Relaxed structures: Cu2CdSnS4

In Cu2CdSnS4, one Sn atom in 4 was replaced by Mn, Co or Te. All runs used one cell of 32 atoms, in which the atoms and the lattice relaxed.

Mn substituting for Sn in Cu2CdSnS4 (I-42m), 1 in 4, spin-polarized, relaxed in r2SCAN:
{"group": "I-4m2", "cell": {"a": 7.868, "c": 21.57}, "sites": [["Cd", "4e", 0, 0, 0.2502], ["Cd", "4f", 0, 0.5, 0.0042], ["Cu", "16j", 0.2433, 0.2499, 0.1225], ["Mn", "2a", 0, 0, 0], ["S", "8i", 0, 0.2321, 0.0667], ["S", "8i", 0, 0.2432, 0.5696], ["S", "8i", 0, 0.2578, 0.8205], ["S", "8i", 0, 0.2587, 0.3208], ["Sn", "2b", 0, 0, 0.5], ["Sn", "2c", 0, 0.5, 0.25], ["Sn", "2d", 0, 0.5, 0.75]]}

Mn substituting for Sn in Cu2CdSnS4 (I-42m), 1 in 4, spin-polarized, relaxed in PBEsol:
{"group": "I-4m2", "cell": {"a": 7.782, "c": 21.353}, "sites": [["Cd", "4e", 0, 0, 0.2527], ["Cd", "4f", 0, 0.5, 0.004], ["Cu", "16j", 0.2426, 0.2479, 0.1221], ["Mn", "2a", 0, 0, 0], ["S", "8i", 0, 0.2266, 0.0647], ["S", "8i", 0, 0.2461, 0.5704], ["S", "8i", 0, 0.2533, 0.8208], ["S", "8i", 0, 0.2592, 0.3235], ["Sn", "2b", 0, 0, 0.5], ["Sn", "2c", 0, 0.5, 0.25], ["Sn", "2d", 0, 0.5, 0.75]]}

Co substituting for Sn in Cu2CdSnS4 (I-42m), 1 in 4, spin-polarized, relaxed in r2SCAN:
{"group": "I-4m2", "cell": {"a": 7.822, "c": 21.633}, "sites": [["Cd", "4e", 0, 0, 0.2517], ["Cd", "4f", 0, 0.5, 0.0055], ["Co", "2a", 0, 0, 0], ["Cu", "16j", 0.2408, 0.2484, 0.1215], ["S", "8i", 0, 0.225, 0.064], ["S", "8i", 0, 0.2443, 0.5694], ["S", "8i", 0, 0.2562, 0.8201], ["S", "8i", 0, 0.2603, 0.322], ["Sn", "2b", 0, 0, 0.5], ["Sn", "2c", 0, 0.5, 0.25], ["Sn", "2d", 0, 0.5, 0.75]]}

Co substituting for Sn in Cu2CdSnS4 (I-42m), 1 in 4, spin-polarized, relaxed in PBEsol:
{"group": "I-4m2", "cell": {"a": 7.74, "c": 21.406}, "sites": [["Cd", "4e", 0, 0, 0.2537], ["Cd", "4f", 0, 0.5, 0.0063], ["Co", "2a", 0, 0, 0], ["Cu", "16j", 0.2405, 0.247, 0.1212], ["S", "8i", 0, 0.2199, 0.0629], ["S", "8i", 0, 0.2477, 0.57], ["S", "8i", 0, 0.252, 0.8206], ["S", "8i", 0, 0.2604, 0.3245], ["Sn", "2b", 0, 0, 0.5], ["Sn", "2c", 0, 0.5, 0.25], ["Sn", "2d", 0, 0.5, 0.75]]}

Te substituting for Sn in Cu2CdSnS4 (I-42m), 1 in 4, relaxed in r2SCAN:
{"group": "I-4m2", "cell": {"a": 7.894, "c": 22.024}, "sites": [["Cd", "4e", 0, 0, 0.2461], ["Cd", "4f", 0, 0.5, 0.0026], ["Cu", "16j", 0.2467, 0.2474, 0.3741], ["S", "8i", 0, 0.2429, 0.5688], ["S", "8i", 0, 0.2521, 0.0764], ["S", "8i", 0, 0.2538, 0.3173], ["S", "8i", 0, 0.262, 0.8205], ["Sn", "2b", 0, 0, 0.5], ["Sn", "2c", 0, 0.5, 0.25], ["Sn", "2d", 0, 0.5, 0.75], ["Te", "2a", 0, 0, 0]]}

Te substituting for Sn in Cu2CdSnS4 (I-42m), 1 in 4, relaxed in PBEsol:
{"group": "I-4m2", "cell": {"a": 7.822, "c": 21.873}, "sites": [["Cd", "4e", 0, 0, 0.247], ["Cd", "4f", 0, 0.5, 0.0022], ["Cu", "16j", 0.247, 0.2476, 0.6259], ["S", "8i", 0, 0.2451, 0.5699], ["S", "8i", 0, 0.2524, 0.3186], ["S", "8i", 0, 0.2532, 0.0765], ["S", "8i", 0, 0.2591, 0.8212], ["Sn", "2b", 0, 0, 0.5], ["Sn", "2c", 0, 0.5, 0.25], ["Sn", "2d", 0, 0.5, 0.75], ["Te", "2a", 0, 0, 0]]}
